Relaxed structures: In4N3P

In In4N3P, one P atom in 4 was replaced by Si or S. All runs used one cell of 32 atoms, in which the atoms and the lattice relaxed.

Si substituting for P in In4N3P (P-43m), 1 in 4, relaxed in r2SCAN:
{"group": "I-43m", "cell": {"a": 10.475}, "sites": [["In", "8c", 0.1354, 0.1354, 0.8646], ["In", "24g", 0.1342, 0.1342, 0.3647], ["N", "24g", 0.0003, 0.2513, 0.2513], ["P", "6b", 0, 0, 0.5], ["Si", "2a", 0, 0, 0]]}

Si substituting for P in In4N3P (P-43m), 1 in 4, relaxed in PBEsol:
{"group": "I-43m", "cell": {"a": 10.442}, "sites": [["In", "8c", 0.1356, 0.1356, 0.8644], ["In", "24g", 0.1342, 0.1342, 0.3646], ["N", "24g", 0.0003, 0.2513, 0.2513], ["P", "6b", 0, 0, 0.5], ["Si", "2a", 0, 0, 0]]}

S substituting for P in In4N3P (P-43m), 1 in 4, relaxed in r2SCAN:
{"group": "I-43m", "cell": {"a": 10.453}, "sites": [["In", "8c", 0.1385, 0.1385, 0.8615], ["In", "24g", 0.135, 0.3646, 0.6354], ["N", "24g", 0.0003, 0.2486, 0.2486], ["P", "6b", 0, 0, 0.5], ["S", "2a", 0, 0, 0]]}

S substituting for P in In4N3P (P-43m), 1 in 4, relaxed in PBEsol:
{"group": "I-43m", "cell": {"a": 10.42}, "sites": [["In", "8c", 0.1383, 0.1383, 0.8617], ["In", "24g", 0.1349, 0.3646, 0.6354], ["N", "24g", 0.0003, 0.2487, 0.2487], ["P", "6b", 0, 0, 0.5], ["S", "2a", 0, 0, 0]]}
